Relaxed structures from a DFT study of interstitial C in BN (F-43m)

They can include metastable forms and reference structures, such as a clean host or a free molecule. Learned potentials proposed many of the starting structures, and made any amorphous part.

A periodic cell (B140CN140, charge -1, atomic moments summing to 0.6 μB), relaxed in r2SCAN:
281
Lattice="0 -10.829 -7.2194 10.829 7.2194 0 7.2194 0 10.829" pbc="T T T"
B 10.821 -3.602 -7.201
N 0.898 -9.916 -6.302
N 2.708 -8.108 -6.306
N 9.916 -4.508 -6.302
B 3.61 -9.013 -5.408
B 1.805 -7.205 -5.409
B 5.411 -7.211 -5.414
B 7.207 -5.411 -5.409
B 9.017 -3.607 -5.406
B 10.826 -1.798 -5.406
N 2.706 -9.92 -4.507
N 0.902 -8.114 -4.506
N 4.512 -8.116 -4.508
N 2.708 -6.306 -4.507
N 6.312 -6.315 -4.506
N 4.494 -4.494 -4.493
N 8.116 -4.511 -4.506
N 6.31 -2.708 -4.509
N 9.923 -2.704 -4.505
B 1.804 -9.018 -3.606
B 3.611 -7.21 -3.606
B 7.215 -7.219 -3.608
B 1.822 -5.395 -3.599
B 5.405 -5.406 -3.608
B 9.019 -5.415 -3.606
B 7.211 -3.61 -3.604
B 10.826 -3.607 -3.607
B 5.398 -1.823 -3.599
B 9.02 -1.802 -3.606
B 10.831 0.009 -3.606
B 3.669 -3.667 -3.383
N 2.707 -8.119 -2.705
N 6.319 -8.125 -2.706
N 4.515 -6.324 -2.694
N 8.122 -6.321 -2.706
N 6.323 -4.516 -2.694
N 9.926 -4.513 -2.706
N 8.119 -2.706 -2.704
N 11.731 -2.706 -2.706
N 6.314 -0.902 -2.705
N 9.925 -0.899 -2.706
N 8.121 0.904 -2.709
N 11.731 0.908 -2.703
N 2.712 -4.59 -2.594
N 4.591 -2.711 -2.593
B 3.613 -9.023 -1.807
B 5.418 -7.224 -1.804
B 3.609 -5.454 -1.752
B 7.221 -5.419 -1.803
B 10.829 -5.419 -1.808
B 1.787 -3.622 -1.759
B 5.453 -3.609 -1.751
B 9.022 -3.611 -1.804
B 12.636 -3.61 -1.808
B 3.623 -1.787 -1.758
B 7.22 -1.804 -1.799
B 10.827 -1.803 -1.805
B 5.414 0.002 -1.802
B 9.023 0.004 -1.806
B 12.634 0 -1.799
B 7.219 1.805 -1.808
B 10.828 1.809 -1.801
N 4.517 -8.129 -0.901
N 8.124 -8.13 -0.907
N 2.708 -6.345 -0.869
N 6.32 -6.324 -0.901
N 9.929 -6.325 -0.908
N 4.523 -4.525 -0.871
N 8.126 -4.517 -0.901
N 11.734 -4.516 -0.91
N 2.703 -2.704 -0.88
N 6.345 -2.707 -0.868
N 9.927 -2.708 -0.905
N 13.54 -2.709 -0.908
N 0.887 -0.886 -0.867
N 4.521 -0.887 -0.873
N 8.122 -0.898 -0.904
N 11.73 -0.904 -0.904
N 6.317 0.907 -0.903
N 9.924 0.905 -0.903
N 8.118 2.709 -0.905
N 11.718 2.7 -0.873
N 9.895 4.517 -0.867
B 5.424 -9.031 -0.006
B 3.613 -7.235 0.011
B 7.221 -7.228 -0.004
B 5.418 -5.423 0.01
B 9.027 -5.423 -0.006
B 12.639 -5.421 -0.01
B 3.608 -3.612 0.008
B 7.232 -3.612 0.012
B 10.831 -3.614 -0.007
B 14.447 -3.614 -0.009
B 1.799 -1.796 0.014
B 5.42 -1.798 0.012
B 9.025 -1.803 -0.003
B 12.638 -1.808 -0.005
B 3.612 0.015 0.018
B 7.218 0.006 -0.004
B 10.829 0.002 -0.004
B 5.416 1.809 0.001
B 9.02 1.811 -0.004
B 12.631 1.798 0.013
B 7.216 3.612 0
B 10.817 3.614 0.014
B 9.007 5.415 0.018
N 6.318 -8.126 0.902
N 4.515 -6.326 0.91
N 8.123 -6.329 0.891
N 11.737 -6.327 0.888
N 2.706 -4.514 0.91
N 6.318 -4.519 0.901
N 9.93 -4.521 0.89
N 13.544 -4.518 0.888
N 4.506 -2.705 0.902
N 8.129 -2.708 0.901
N 11.736 -2.711 0.889
N 15.351 -2.71 0.892
N 2.705 -0.893 0.915
N 6.317 -0.894 0.902
N 9.927 -0.899 0.891
N 13.544 -0.912 0.9
N 4.514 0.914 0.912
N 8.118 0.911 0.893
N 11.73 0.904 0.9
N 6.315 2.712 0.903
N 9.918 2.716 0.902
N 8.108 4.514 0.914
N 11.726 4.517 0.913
B 7.217 -9.026 1.807
B 5.417 -7.224 1.806
B 9.026 -7.239 1.788
B 7.219 -5.423 1.793
B 10.835 -5.43 1.784
B 5.403 -3.61 1.791
B 9.026 -3.616 1.794
B 12.646 -3.617 1.784
B 16.243 -3.61 1.805
B 3.609 -1.8 1.807
B 7.214 -1.8 1.791
B 10.835 -1.803 1.79
B 14.454 -1.812 1.791
B 1.802 0.008 1.813
B 5.415 0.007 1.807
B 9.021 0.011 1.786
B 12.638 -0.001 1.794
B 7.216 1.809 1.803
B 10.825 1.818 1.792
B 14.439 1.801 1.806
B 9.017 3.613 1.809
B 12.633 3.611 1.808
B 10.824 5.418 1.812
N 6.312 -9.925 2.714
N 8.118 -8.123 2.709
N 6.316 -6.321 2.706
N 9.928 -6.349 2.669
N 4.509 -4.515 2.704
N 8.113 -4.529 2.675
N 11.746 -4.528 2.672
N 15.338 -4.513 2.71
N 6.29 -2.707 2.671
N 9.931 -2.71 2.682
N 13.566 -2.712 2.672
N 4.511 -0.896 2.708
N 8.113 -0.89 2.675
N 11.745 -0.894 2.675
N 15.345 -0.905 2.706
N 6.316 0.908 2.706
N 9.925 0.931 2.671
N 13.538 0.901 2.704
N 8.117 2.71 2.707
N 11.732 2.711 2.705
N 9.922 4.513 2.711
N 13.537 4.514 2.708
N 11.729 6.32 2.713
B 9.023 -9.006 3.628
B 7.216 -7.221 3.611
B 10.831 -7.218 3.605
B 9.027 -5.457 3.556
B 5.413 -5.417 3.608
B 12.635 -5.415 3.604
B 7.181 -3.611 3.555
B 10.85 -3.63 3.56
B 14.438 -3.611 3.606
B 5.415 -1.804 3.602
B 9.009 -1.789 3.56
B 12.675 -1.809 3.556
B 16.24 -1.805 3.613
B 3.611 0.004 3.609
B 7.221 0.001 3.603
B 10.828 0.038 3.554
B 14.441 -0.001 3.609
B 5.415 1.809 3.61
B 9.023 1.805 3.602
B 12.637 1.804 3.606
B 10.828 3.607 3.609
B 14.442 3.609 3.607
B 12.635 5.415 3.61
N 9.922 -4.594 4.398
N 8.042 -2.715 4.396
N 11.813 -2.703 4.399
N 9.935 -0.824 4.396
N 8.119 -6.322 4.504
N 11.733 -6.314 4.509
N 6.311 -4.515 4.5
N 13.532 -4.513 4.512
N 4.515 -2.707 4.508
N 15.337 -2.708 4.516
N 6.321 -0.902 4.505
N 13.542 -0.902 4.502
N 17.142 -0.903 4.516
N 4.514 0.903 4.511
N 8.123 0.898 4.506
N 11.735 0.906 4.498
N 15.341 0.901 4.511
N 9.927 2.702 4.508
N 13.539 2.707 4.508
N 11.732 4.51 4.51
N 13.537 6.318 4.51
B 8.997 -3.638 5.188
B 10.858 -1.779 5.189
B 7.232 -5.401 5.413
B 10.814 -5.396 5.407
B 5.422 -3.611 5.411
B 12.616 -3.594 5.408
B 7.238 -1.822 5.403
B 14.431 -1.805 5.416
B 5.423 -0.003 5.409
B 9.041 -0.021 5.403
B 12.622 -0.014 5.411
B 16.244 0.003 5.417
B 7.225 1.796 5.41
B 10.83 1.793 5.409
B 14.438 1.801 5.413
B 9.025 3.602 5.411
B 12.636 3.604 5.41
B 14.444 5.413 5.409
N 9.925 -2.707 5.626
N 8.151 -4.481 6.301
N 6.323 -2.707 6.315
N 8.139 -0.921 6.331
N 11.702 -0.934 6.301
N 15.339 -0.901 6.319
N 6.323 0.897 6.313
N 9.927 0.891 6.312
N 13.532 0.896 6.313
N 17.15 0.909 6.316
N 11.733 2.7 6.31
N 15.342 2.706 6.314
N 13.539 4.509 6.309
N 15.346 6.315 6.309
C 9.927 -2.706 6.936
B 7.235 -3.591 7.228
B 7.229 -0.01 7.217
B 10.811 -0.018 7.227
B 14.433 -0.002 7.22
B 9.025 1.79 7.215
B 12.632 1.797 7.216
B 16.248 1.808 7.219
B 10.832 3.598 7.211
B 14.442 3.607 7.215
B 16.251 5.415 7.217
B 8.964 -1.745 7.445
N 6.31 -0.901 8.131
N 8.118 0.907 8.132
N 11.732 0.899 8.122
N 9.928 2.693 8.11
N 13.538 2.704 8.116
N 17.147 2.709 8.123
N 15.343 4.511 8.118
N 8.04 -2.7 8.234
N 9.92 -0.821 8.235
B 10.83 1.804 9.027
B 12.638 3.606 9.019
B 16.241 3.612 9.028
B 14.443 5.412 9.02
B 7.178 -1.803 9.077
B 9.024 0.042 9.078
N 11.736 2.708 9.925
N 13.539 4.51 9.921
N 9.926 0.935 9.964

A periodic cell (B140CN140, charge +1, atomic moments summing to 0.8 μB), relaxed in r2SCAN:
281
Lattice="0 -10.829 -7.2194 10.829 7.2194 0 7.2194 0 10.829" pbc="T T T"
B 10.82 -3.601 -7.202
N 0.899 -9.919 -6.307
N 2.708 -8.113 -6.31
N 9.919 -4.509 -6.307
B 3.61 -9.02 -5.409
B 1.802 -7.219 -5.413
B 5.414 -7.219 -5.412
B 7.216 -5.414 -5.409
B 9.021 -3.608 -5.408
B 10.826 -1.802 -5.409
N 2.707 -9.922 -4.509
N 0.902 -8.117 -4.509
N 4.512 -8.119 -4.509
N 2.707 -6.313 -4.509
N 6.314 -6.317 -4.507
N 4.5 -4.5 -4.493
N 8.118 -4.511 -4.508
N 6.315 -2.707 -4.511
N 9.924 -2.705 -4.508
B 1.804 -9.023 -3.607
B 3.613 -7.223 -3.604
B 7.22 -7.222 -3.607
B 1.813 -5.423 -3.603
B 5.423 -5.424 -3.601
B 9.024 -5.415 -3.607
B 7.223 -3.613 -3.604
B 10.828 -3.609 -3.607
B 5.425 -1.815 -3.604
B 9.025 -1.804 -3.608
B 10.828 0.001 -3.609
B 3.71 -3.709 -3.398
N 2.708 -8.12 -2.706
N 6.32 -8.125 -2.706
N 4.515 -6.323 -2.697
N 8.122 -6.32 -2.706
N 6.323 -4.516 -2.697
N 9.926 -4.512 -2.707
N 8.121 -2.707 -2.706
N 11.731 -2.706 -2.707
N 6.314 -0.902 -2.709
N 9.926 -0.9 -2.708
N 8.121 0.904 -2.71
N 11.731 0.907 -2.708
N 2.704 -4.568 -2.626
N 4.569 -2.704 -2.625
B 3.612 -9.026 -1.805
B 5.42 -7.228 -1.8
B 3.619 -5.455 -1.757
B 7.226 -5.422 -1.8
B 10.829 -5.416 -1.808
B 5.455 -3.62 -1.756
B 9.026 -3.612 -1.805
B 12.635 -3.61 -1.808
B 7.225 -1.805 -1.802
B 10.829 -1.805 -1.807
B 5.416 0.003 -1.802
B 9.025 0.002 -1.807
B 12.635 -0.005 -1.801
B 7.218 1.806 -1.808
B 10.826 1.805 -1.802
B 1.787 -3.624 -1.747
B 3.624 -1.787 -1.747
N 4.516 -8.126 -0.901
N 8.124 -8.127 -0.905
N 2.707 -6.335 -0.881
N 6.319 -6.323 -0.901
N 9.928 -6.322 -0.906
N 4.52 -4.522 -0.882
N 8.125 -4.516 -0.901
N 11.733 -4.514 -0.908
N 2.704 -2.705 -0.885
N 6.335 -2.706 -0.88
N 9.927 -2.708 -0.905
N 13.539 -2.708 -0.906
N 0.891 -0.89 -0.879
N 4.519 -0.892 -0.88
N 8.122 -0.899 -0.906
N 11.731 -0.902 -0.905
N 6.316 0.904 -0.905
N 9.926 0.906 -0.905
N 8.12 2.709 -0.905
N 11.722 2.702 -0.881
N 9.905 4.515 -0.88
B 5.418 -9.026 -0.002
B 3.614 -7.232 0.009
B 7.221 -7.225 -0.003
B 5.42 -5.424 0.01
B 9.026 -5.421 -0.006
B 12.637 -5.417 -0.009
B 3.611 -3.614 0.014
B 7.23 -3.614 0.007
B 10.831 -3.613 -0.009
B 14.442 -3.611 -0.006
B 1.798 -1.797 0.019
B 5.421 -1.801 0.013
B 9.026 -1.804 -0.007
B 12.638 -1.806 -0.006
B 3.61 0.011 0.019
B 7.219 0.004 -0.004
B 10.83 0.002 -0.005
B 5.415 1.807 0.001
B 9.021 1.809 -0.003
B 12.633 1.799 0.013
B 7.217 3.611 0
B 10.819 3.614 0.015
B 9.011 5.417 0.015
N 6.317 -8.124 0.902
N 4.514 -6.323 0.907
N 8.122 -6.326 0.895
N 11.735 -6.323 0.893
N 2.707 -4.514 0.907
N 6.317 -4.518 0.901
N 9.929 -4.518 0.893
N 13.541 -4.516 0.893
N 4.508 -2.706 0.902
N 8.126 -2.708 0.9
N 11.735 -2.709 0.892
N 15.347 -2.709 0.896
N 2.706 -0.897 0.911
N 6.317 -0.897 0.902
N 9.927 -0.9 0.893
N 13.542 -0.908 0.9
N 4.514 0.909 0.909
N 8.119 0.908 0.896
N 11.731 0.904 0.9
N 6.316 2.71 0.903
N 9.921 2.714 0.902
N 8.112 4.514 0.91
N 11.728 4.516 0.91
B 7.213 -9.021 1.809
B 5.416 -7.223 1.805
B 9.023 -7.233 1.791
B 3.611 -5.418 1.806
B 7.216 -5.425 1.792
B 10.832 -5.426 1.785
B 5.405 -3.613 1.795
B 9.024 -3.617 1.788
B 12.644 -3.613 1.785
B 16.238 -3.606 1.809
B 3.609 -1.802 1.81
B 7.214 -1.803 1.791
B 10.836 -1.801 1.785
B 14.451 -1.808 1.793
B 1.802 0.005 1.813
B 5.415 0.004 1.808
B 9.023 0.009 1.787
B 12.64 0.003 1.792
B 7.218 1.808 1.804
B 10.828 1.817 1.795
B 9.02 3.612 1.809
B 12.634 3.612 1.809
B 10.825 5.418 1.812
N 6.312 -9.925 2.712
N 8.119 -8.123 2.708
N 6.316 -6.321 2.705
N 9.928 -6.339 2.681
N 4.51 -4.514 2.703
N 8.114 -4.525 2.684
N 11.74 -4.522 2.683
N 15.338 -4.512 2.711
N 6.299 -2.707 2.683
N 9.929 -2.709 2.687
N 13.556 -2.71 2.683
N 4.513 -0.899 2.709
N 8.117 -0.895 2.685
N 11.742 -0.894 2.683
N 15.344 -0.904 2.705
N 6.318 0.904 2.708
N 9.926 0.922 2.683
N 13.539 0.902 2.703
N 8.119 2.708 2.708
N 11.732 2.71 2.705
N 9.924 4.513 2.71
N 13.537 4.514 2.708
N 11.73 6.319 2.711
B 9.021 -9.012 3.624
B 7.213 -7.225 3.607
B 10.829 -7.223 3.606
B 9.017 -5.458 3.559
B 5.409 -5.42 3.604
B 12.636 -5.417 3.606
B 7.179 -3.619 3.558
B 10.846 -3.627 3.552
B 14.441 -3.61 3.607
B 5.411 -1.805 3.604
B 9.011 -1.791 3.552
B 12.676 -1.799 3.559
B 16.241 -1.805 3.611
B 3.609 0.002 3.611
B 7.219 0.002 3.605
B 10.838 0.04 3.558
B 14.444 0.002 3.604
B 5.416 1.805 3.611
B 9.024 1.809 3.604
B 12.64 1.811 3.603
B 10.829 3.611 3.608
B 14.439 3.61 3.607
B 12.634 5.415 3.61
N 9.922 -4.572 4.431
N 8.064 -2.714 4.429
N 11.791 -2.703 4.431
N 9.934 -0.846 4.43
N 8.118 -6.323 4.504
N 11.731 -6.314 4.513
N 6.311 -4.516 4.502
N 13.532 -4.511 4.514
N 4.514 -2.707 4.509
N 15.338 -2.707 4.514
N 6.321 -0.903 4.511
N 13.542 -0.9 4.502
N 17.142 -0.903 4.514
N 4.514 0.902 4.512
N 8.124 0.898 4.511
N 11.736 0.907 4.5
N 15.341 0.902 4.51
N 9.927 2.704 4.51
N 13.539 2.708 4.509
N 11.732 4.511 4.51
N 13.537 6.317 4.511
B 8.931 -3.704 5.194
B 10.923 -1.713 5.194
B 7.212 -5.421 5.403
B 10.821 -5.422 5.412
B 5.411 -3.612 5.409
B 12.641 -3.602 5.412
B 7.212 -1.814 5.409
B 14.442 -1.803 5.412
B 5.416 0 5.413
B 9.033 0.005 5.409
B 12.641 0.007 5.401
B 16.242 0 5.412
B 7.222 1.803 5.413
B 10.833 1.806 5.408
B 14.439 1.805 5.41
B 9.026 3.607 5.412
B 12.635 3.609 5.41
B 14.439 5.414 5.411
N 9.927 -2.708 5.676
N 8.145 -4.488 6.3
N 6.318 -2.707 6.316
N 8.134 -0.916 6.334
N 11.708 -0.927 6.3
N 15.34 -0.902 6.317
N 6.321 0.899 6.316
N 9.928 0.897 6.314
N 13.533 0.898 6.313
N 17.148 0.907 6.314
N 11.732 2.703 6.312
N 15.341 2.707 6.314
N 13.538 4.51 6.311
N 15.344 6.316 6.313
C 9.927 -2.707 6.907
B 7.208 -3.599 7.224
B 7.211 0.007 7.225
B 10.82 0.01 7.223
B 14.44 0 7.217
B 9.022 1.803 7.218
B 12.634 1.805 7.215
B 16.242 1.805 7.217
B 10.831 3.605 7.212
B 14.438 3.61 7.215
B 16.239 5.418 7.221
B 8.923 -1.704 7.43
N 6.31 -0.9 8.13
N 8.118 0.907 8.13
N 11.732 0.899 8.119
N 9.928 2.698 8.114
N 13.537 2.706 8.118
N 17.147 2.709 8.119
N 15.341 4.512 8.12
N 8.063 -2.708 8.202
N 9.928 -0.844 8.203
B 10.829 1.808 9.027
B 12.636 3.609 9.02
B 16.237 3.612 9.027
B 14.439 5.415 9.022
B 7.177 -1.793 9.073
B 9.014 0.042 9.074
N 11.734 2.707 9.925
N 13.537 4.512 9.925
N 9.927 0.923 9.951

A periodic cell (B64CN64, charge +2), relaxed in HSE06:
129
Lattice="-7.2194 0 7.2194 0 7.2194 7.2194 -7.2194 7.2194 0" pbc="T T T"
B -3.609 3.618 0.013
B -3.61 1.815 1.819
B -5.401 3.589 1.822
B -3.612 5.426 1.816
B -9.038 7.218 1.82
B -5.405 7.21 1.814
N -2.709 2.724 2.709
N -4.512 4.522 2.708
N -6.331 6.325 2.686
N -8.115 8.135 2.687
B -3.611 0.007 3.614
B -5.403 1.816 3.611
B -1.816 1.815 3.612
B -7.211 3.618 3.613
B -3.609 3.623 3.612
B -0.01 3.618 3.611
B -9.026 5.42 3.62
B -5.406 5.427 3.609
B -1.814 5.427 3.614
B -7.222 7.231 3.609
B -5.42 9.031 3.614
N -4.509 2.724 4.51
N -6.312 4.54 4.501
N -2.708 4.522 4.513
N -8.124 6.332 4.504
N -4.508 6.332 4.508
N -9.931 8.129 4.507
N -6.317 8.127 4.504
N -8.127 9.923 4.503
B -5.405 0.009 5.407
B -3.608 1.816 5.405
B -7.172 1.934 5.355
B -9.025 3.644 5.416
B -1.819 3.589 5.403
B -5.393 3.665 5.396
B -10.825 5.422 5.419
B -7.217 5.442 5.411
B -3.607 5.428 5.409
B -9.027 7.231 5.415
B -5.413 7.229 5.416
B -1.811 7.207 5.409
B -7.223 9.021 5.413
B -3.611 9.03 5.422
B -5.411 10.809 5.412
B -7.232 12.544 5.358
N -6.295 2.788 6.295
N -8.125 4.544 6.314
N -4.501 4.541 6.312
N -9.935 6.332 6.316
N -6.315 6.334 6.314
N -2.686 6.324 6.33
N -11.749 8.139 6.322
N -8.125 8.127 6.315
N -4.504 8.127 6.318
N -9.935 9.924 6.312
N -6.314 9.917 6.314
N -8.135 11.689 6.306
C -7.214 0.654 7.225
B -5.352 1.936 7.175
B -3.612 3.618 7.214
B -7.219 3.678 7.22
B -9.03 5.441 7.225
B -5.409 5.441 7.218
B -10.831 7.233 7.219
B -7.219 7.231 7.221
B -3.608 7.231 7.223
B -9.028 9.021 7.218
B -5.412 9.021 7.225
B -7.22 10.791 7.222
B -9.089 12.536 7.215
B -5.356 12.546 7.235
B -7.235 13.711 7.239
B -9.084 1.928 7.272
N -8.142 2.784 8.142
N -9.937 4.539 8.127
N -6.314 4.544 8.125
N -11.75 6.325 8.11
N -8.125 6.334 8.125
N -4.504 6.332 8.124
N -9.935 8.128 8.122
N -6.315 8.127 8.125
N -2.688 8.134 8.116
N -13.532 8.33 8.104
N -8.126 9.917 8.126
N -4.503 9.924 8.127
N -11.72 9.963 8.12
N -9.955 11.701 8.126
N -6.306 11.69 8.135
N -8.198 13.337 8.193
B -5.414 3.644 9.027
B -9.044 3.663 9.047
B -7.222 5.441 9.031
B -3.618 5.419 9.027
B -9.025 7.23 9.027
B -5.413 7.231 9.028
B -10.828 9.032 9.021
B -7.216 9.022 9.03
B -9.031 10.807 9.033
B -7.268 1.93 9.085
B -7.212 12.539 9.09
N -8.127 4.54 9.938
N -9.931 6.332 9.931
N -6.316 6.332 9.935
N -11.746 8.13 9.913
N -8.121 8.128 9.935
N -4.508 8.129 9.931
N -9.932 9.922 9.933
N -6.312 9.924 9.936
N -13.54 9.958 9.936
N -11.732 11.744 9.931
N -9.929 13.542 9.928
N -8.126 11.702 9.954
B -5.417 5.421 10.827
B -10.828 7.226 10.832
B -7.218 7.233 10.833
B -9.018 9.032 10.83
B -10.83 10.835 10.832
N -9.91 8.13 11.748
N -6.322 8.139 11.749
N -11.727 9.923 11.728
N -8.119 9.962 11.722
N -13.536 11.705 11.71
N -9.93 11.744 11.732
N -11.737 13.544 11.736
N -8.11 6.324 11.751
N -8.098 8.323 13.54
N -9.934 9.958 13.54
N -11.71 11.706 13.536
N -13.484 13.358 13.481

A periodic cell (B64CN64, charge +1, net moment 1 μB), relaxed in HSE06:
129
Lattice="-7.2194 0 7.2194 0 7.2194 7.2194 -7.2194 7.2194 0" pbc="T T T"
B -1.801 1.802 0.021
B -3.606 3.606 0.032
B -5.418 5.42 0.032
B -7.223 7.224 0.021
B -3.607 1.806 1.822
B -5.415 3.61 1.825
B -1.805 3.608 1.822
B -7.219 5.418 1.822
B -3.609 5.416 1.825
B -9.019 7.225 1.812
B -5.417 7.22 1.822
B -7.224 9.02 1.812
N -2.705 2.706 2.721
N -4.512 4.513 2.721
N -6.318 6.32 2.721
N -8.122 8.123 2.717
B -5.417 1.806 3.625
B -7.219 3.608 3.625
B -3.609 3.61 3.621
B -0.007 3.62 3.628
B -9.017 5.406 3.628
B -5.415 5.416 3.621
B -1.805 5.418 3.625
B -10.838 7.227 3.628
B -7.22 7.221 3.621
B -3.607 7.22 3.625
B -9.023 9.024 3.621
B -5.405 9.018 3.628
N -4.511 2.705 4.519
N -6.32 4.513 4.519
N -2.704 4.513 4.519
N -8.128 6.32 4.518
N -4.513 6.321 4.519
N -9.924 8.117 4.518
N -6.319 8.129 4.518
N -8.115 9.925 4.518
B -7.223 1.802 5.425
B -5.418 3.606 5.415
B -7.224 5.417 5.418
B -3.606 5.42 5.415
B -9.023 7.221 5.432
B -5.416 7.224 5.418
B -1.801 7.224 5.425
B -10.828 9.021 5.418
B -7.221 9.024 5.432
B -9.02 10.829 5.418
B -8.995 3.603 5.465
B -10.815 5.429 5.485
B -12.642 7.248 5.465
B -3.601 8.997 5.465
B -5.428 10.816 5.485
B -7.248 12.642 5.465
N -6.324 2.701 6.313
N -8.122 4.515 6.33
N -4.512 4.513 6.311
N -6.325 6.325 6.31
N -2.7 6.325 6.313
N -11.729 8.122 6.33
N -8.122 8.123 6.331
N -4.514 8.123 6.33
N -9.919 9.92 6.31
N -8.121 11.731 6.33
N -9.918 6.326 6.353
N -6.325 9.919 6.353
B -5.421 1.776 7.199
B -7.248 3.604 7.199
B -3.596 3.598 7.182
B -9.019 5.417 7.247
B -5.427 5.429 7.182
B -10.827 7.225 7.247
B -7.22 7.221 7.234
B -3.603 7.249 7.199
B -9.023 9.024 7.234
B -5.416 9.02 7.247
B -7.224 10.828 7.248
B -8.995 12.641 7.199
N -8.123 2.707 8.133
N -9.923 4.513 8.142
N -6.37 4.509 8.061
N -11.73 6.322 8.143
N -8.115 6.319 8.143
N -4.508 6.37 8.061
N -13.538 8.122 8.133
N -9.925 8.129 8.143
N -6.319 8.116 8.143
N -2.705 8.124 8.133
N -11.735 9.875 8.061
N -8.128 9.926 8.143
N -4.513 9.924 8.143
N -9.874 11.736 8.061
N -6.32 11.732 8.142
N -8.121 13.539 8.133
B -5.506 3.52 8.824
B -3.518 5.506 8.824
B -7.223 5.408 9.04
B -9.023 7.221 9.044
B -5.407 7.224 9.04
B -10.837 9.021 9.04
B -7.221 9.024 9.044
B -9.02 10.838 9.04
N -11.731 11.733 9.305
N -8.118 4.513 9.941
N -9.925 6.32 9.941
N -11.731 8.127 9.941
N -8.122 8.123 9.944
N -4.512 8.118 9.941
N -6.319 9.925 9.941
N -13.514 9.95 9.925
N -8.126 11.732 9.941
N -9.949 13.515 9.925
N -6.305 6.306 9.958
N -9.938 9.939 9.958
C -11.731 11.732 10.527
B -7.225 7.226 10.849
B -9.018 9.019 10.849
B -10.725 10.728 11.053
B -12.738 12.736 11.053
N -8.123 6.32 11.748
N -9.924 8.122 11.748
N -6.319 8.124 11.748
N -8.12 9.926 11.748
N -11.735 9.876 11.819
N -13.588 11.729 11.82
N -9.874 11.736 11.82
N -11.727 13.588 11.819
N -8.122 8.123 13.55
N -9.92 9.921 13.568
N -11.731 11.732 13.571
N -13.543 13.543 13.568

A periodic cell (B64CN64), relaxed in HSE06:
129
Lattice="-7.2194 0 7.2194 0 7.2194 7.2194 -7.2194 7.2194 0" pbc="T T T"
B -1.803 1.799 0.024
B -3.605 3.605 0.03
B -5.418 5.421 0.031
B -7.222 7.227 0.024
B -3.608 1.794 1.823
B 0 1.815 1.816
B -5.414 3.606 1.825
B -1.807 3.607 1.822
B -7.217 5.419 1.823
B -3.609 5.42 1.825
B -9.023 7.211 1.817
B -5.415 7.233 1.823
N -2.709 2.701 2.72
N -4.512 4.513 2.721
N -6.315 6.325 2.72
N -8.121 8.123 2.717
B -5.414 1.793 3.622
B -7.216 3.607 3.624
B -3.61 3.606 3.621
B -9.009 5.407 3.636
B -5.414 5.42 3.621
B -1.808 5.419 3.624
B -7.215 7.229 3.622
B -3.609 7.233 3.623
B -9.028 9.016 3.622
B -7.234 10.838 3.636
N -4.512 2.699 4.516
N -6.317 4.515 4.518
N -2.707 4.511 4.518
N -8.118 6.327 4.52
N -4.512 6.326 4.516
N -9.928 8.105 4.516
N -6.315 8.141 4.515
N -8.126 9.918 4.521
B -7.219 1.798 5.421
B -5.417 3.605 5.416
B -7.22 5.421 5.42
B -3.607 5.421 5.415
B -9.022 7.221 5.432
B -5.415 7.233 5.415
B -1.805 7.227 5.421
B -10.829 9.012 5.416
B -7.221 9.024 5.432
B -9.024 10.825 5.421
B -8.982 3.61 5.474
B -10.807 5.426 5.484
B -12.638 7.233 5.457
B -3.606 9.012 5.457
B -5.436 10.819 5.484
B -7.262 12.635 5.474
N -6.325 2.7 6.308
N -8.118 4.518 6.333
N -4.512 4.513 6.306
N -6.322 6.332 6.305
N -2.699 6.326 6.308
N -11.732 8.118 6.327
N -8.122 8.123 6.331
N -4.512 8.128 6.326
N -9.921 9.913 6.305
N -8.125 11.727 6.333
N -9.919 6.331 6.358
N -6.325 9.915 6.358
B -5.418 1.786 7.201
B -7.252 3.61 7.195
B -3.595 3.597 7.187
B -9.019 5.42 7.247
B -5.429 5.429 7.185
B -10.829 7.232 7.249
B -7.219 7.22 7.234
B -3.606 7.241 7.2
B -9.024 9.025 7.234
B -5.415 9.014 7.249
B -7.224 10.825 7.248
B -8.991 12.635 7.195
N -6.4 4.516 8.034
N -9.844 11.729 8.035
N -8.127 2.707 8.132
N -9.925 4.514 8.143
N -11.732 6.325 8.145
N -8.123 6.325 8.142
N -4.497 6.359 8.053
N -13.538 8.129 8.134
N -9.929 8.139 8.145
N -6.314 8.106 8.144
N -2.706 8.116 8.135
N -11.746 9.889 8.055
N -8.121 9.92 8.142
N -4.511 9.92 8.144
N -6.318 11.731 8.144
N -8.116 13.538 8.132
B -5.504 3.601 8.827
B -3.52 5.427 8.825
B -7.225 5.405 9.033
B -9.026 7.229 9.043
B -5.398 7.191 9.041
B -7.216 9.016 9.043
B -10.845 9.055 9.041
B -9.018 10.84 9.033
N -11.736 11.74 9.294
N -8.127 4.512 9.941
N -9.929 6.325 9.941
N -11.732 8.142 9.94
N -8.121 8.122 9.944
N -4.51 8.103 9.94
N -6.315 9.92 9.941
N -13.523 9.969 9.925
N -8.117 11.733 9.941
N -9.94 13.497 9.924
N -6.312 6.284 9.96
N -9.931 9.96 9.96
C -11.73 11.729 10.549
B -7.222 7.212 10.843
B -12.621 9.049 10.841
B -9.02 9.032 10.843
B -10.841 14.415 10.842
B -10.696 10.803 11.064
B -12.764 12.657 11.066
N -8.13 6.32 11.749
N -9.926 8.132 11.745
N -6.316 8.113 11.744
N -8.114 9.925 11.749
N -11.73 9.901 11.814
N -11.732 13.562 11.814
N -13.631 11.723 11.856
N -9.832 11.742 11.854
N -8.122 8.123 13.549
N -9.917 9.922 13.57
N -11.731 11.732 13.574
N -13.546 13.543 13.571
